Cubic VIrGe from first principles

VIrGe was built from VCoGe (F-43m) by replacing Co by Ir.

How was it computed?
The geometry is from r2SCAN (our DFT code, 500 eV cutoff) under symmetry constraints. Single-point runs followed with the hybrid HSE06 (VASP).

Computing times, on virtual CPUs of a shared AMD EPYC server
Method | k-points | One run
r2SCAN (our DFT code) | 10×10×10 | 19 s on 1 CPU
LAK (VASP) | 10×10×10 | not given
mTASK (VASP) | 10×10×10 | not given
PBE0-1/3 (our DFT code) | 6×6×6 | 48 s on 1 CPU
HSE06 (VASP) | 6×6×6 | not given
RPA@r2SCAN (VASP) | n/a | not given
PBEsol+DMFT (w2dynamics) | 18×18×18 | not given
One run is the wall time to compute the 3-atom cell from scratch, at fixed geometry with those k-points, plus any analysis of its bands, orbitals and charges, which differs between methods. The RPA's time for a cell covers about twenty starts of its program, on the primitive cell and several k-meshes, which count as one run. DMFT's k-points and times are for primitive cells, which can have fewer atoms, and one run covers its bands and all the iterations of its loop.

Spin-orbit coupling is left out of the properties listed below, though the crystal holds Ir. For the thermal conductivity, force constants were fitted to randomly displaced supercells, with k-meshes of their own, for the phonons' Boltzmann equation with three-phonon, four-phonon and isotope scattering. The crystal is perfect, ordered and at its 0 K volume, and conduction and scattering by electrons are left out. With r2SCAN or PBEsol, half of about 90 measured crystals came within a fifth and nine in ten within a factor of 2, not counting the softest and most anharmonic, for which no value is given. A learned potential lacks long-range dipole forces, and is typically 10 to 25% from DFT.

What does the calculation predict?
Method | Band gap (eV) | Formation energy (eV/atom) | Volume per atom (Å³) | Mean lattice thermal conductivity at 300 K (W/(m K))
r2SCAN | 0.55 | −0.560 | 16.24 | 33.6
HSE06 | 1.30 | n/a | n/a | n/a

In r2SCAN the gap is indirect; the valence edge is mainly V d and Ir d; the conduction edge is mainly V d. PBE0-1/3 typically makes a semiconductor's gap 1.1 eV too wide. The hybrid PBE0-1/3 in our DFT code disagrees on the band gap, giving 2.57 eV. Dynamical mean-field theory (PBEsol+DMFT in w2dynamics; U = 4.9 eV and J = 0.64 eV on V d) describes the paramagnet at 600 K. Such results depend on U and J, and a gap is typically 0.6 eV off. The paramagnet is an insulator, whose states are 58% V d just below the gap and 84% just above. It has a gap of about 0.3 eV and no large unscreened d moment.

What is known of its stability?
At 0 K, r2SCAN finds no imaginary vibration at the zone centre. The RPA's numerical error is about 5 meV per atom in a crystal with a clear gap and 15 in one without, or at times three times that, so it doesn't resolve smaller differences. In RPA@r2SCAN (VASP), at the r2SCAN geometry, this crystal's formation energy from the elements is −0.469 eV/atom.

Where are the atoms?
data_VIrGe
_symmetry_space_group_name_H-M 'F-43m'
_symmetry_Int_Tables_number 216
_cell_length_a 5.797
_cell_length_b 5.797
_cell_length_c 5.797
_cell_angle_alpha 90
_cell_angle_beta 90
_cell_angle_gamma 90
loop_
_atom_site_label
_atom_site_fract_x
_atom_site_fract_y
_atom_site_fract_z
V1 0 0 0
Ir1 0.25 0.25 0.25
Ge1 0 0 0.5